Relaxed structures: ZrTiO4

In ZrTiO4, one O atom in 24 (site 1 of 4) was replaced by N or F. All runs used one cell of 36 atoms, in which the atoms and the lattice relaxed.

N substituting for O (site 1 of 4) in ZrTiO4 (C2/m), 1 in 24, spin-polarized, relaxed in PBEsol (VASP):
36
Lattice="2.7457 0 -7.3171 5.4225 -5.8215 -0.0495 -5.4225 -5.8215 0.0495" pbc="T T T"
O 7.071 -5.822 -6.682
O 1.665 -7.802 -6.641
O 1.665 -3.841 -6.641
Zr 3.683 -7.76 -5.935
Zr -1.709 -5.822 -5.916
Zr 3.683 -3.883 -5.935
O 4.196 -5.822 -5.777
O -1.212 -7.763 -5.655
O -1.212 -3.88 -5.655
O 0.33 -5.822 -5.172
O 0.293 -9.706 -5.11
O 0.293 -1.937 -5.11
Ti 0.657 -7.76 -5
Ti 6.071 -5.822 -5.021
Ti 0.657 -3.883 -5
O 2.474 -7.751 -4.249
O 2.474 -3.892 -4.249
N -2.888 -5.822 -4.144
O 0.271 -7.735 -3.077
O 5.662 -5.822 -3.115
O 0.271 -3.908 -3.077
O 2.472 -9.712 -2.265
Ti 2.095 -7.749 -2.341
Ti -3.321 -5.822 -2.266
Ti 2.095 -3.894 -2.341
O 2.472 -1.931 -2.265
O 2.436 -5.822 -2.202
O 3.927 -7.767 -1.604
O 3.927 -3.876 -1.604
Zr -0.932 -7.759 -1.397
O -1.501 -5.822 -1.43
Zr 4.474 -5.822 -1.425
Zr -0.932 -3.884 -1.397
O 1.093 -7.802 -0.689
O 1.093 -3.841 -0.689
O -4.377 -5.822 -0.631

F substituting for O (site 1 of 4) in ZrTiO4 (C2/m), 1 in 24, spin-polarized, relaxed in PBEsol (VASP):
36
Lattice="2.7677 0 -7.3135 5.4156 -5.8578 -0.0685 -5.4156 -5.8578 0.0685" pbc="T T T"
O 1.662 -7.83 -6.652
O 7.121 -5.858 -6.67
O 1.662 -3.886 -6.652
Zr 3.669 -7.843 -5.935
Zr -1.657 -5.858 -5.912
Zr 3.669 -3.872 -5.935
O 4.184 -5.858 -5.758
O -1.227 -7.8 -5.632
O -1.227 -3.916 -5.632
O 0.287 -9.771 -5.127
O 0.316 -5.858 -5.149
Ti 5.939 -5.858 -5.113
O 0.287 -1.944 -5.127
Ti 0.667 -7.817 -4.982
Ti 0.667 -3.899 -4.982
O 2.478 -7.81 -4.25
F -2.838 -5.858 -4.158
O 2.478 -3.906 -4.25
O 0.289 -7.803 -3.067
O 5.768 -5.858 -3.15
O 0.289 -3.913 -3.067
Ti 2.106 -7.818 -2.324
Ti 2.106 -3.898 -2.324
O 2.462 -9.775 -2.197
Ti -3.31 -5.858 -2.152
O 2.472 -5.858 -2.175
O 2.462 -1.941 -2.197
O 3.981 -7.807 -1.66
O 3.981 -3.909 -1.66
O -1.437 -5.858 -1.574
Zr 4.465 -5.858 -1.466
Zr -0.92 -7.817 -1.395
Zr -0.92 -3.899 -1.395
O 1.099 -7.831 -0.667
O 1.099 -3.885 -0.667
O -4.309 -5.858 -0.589
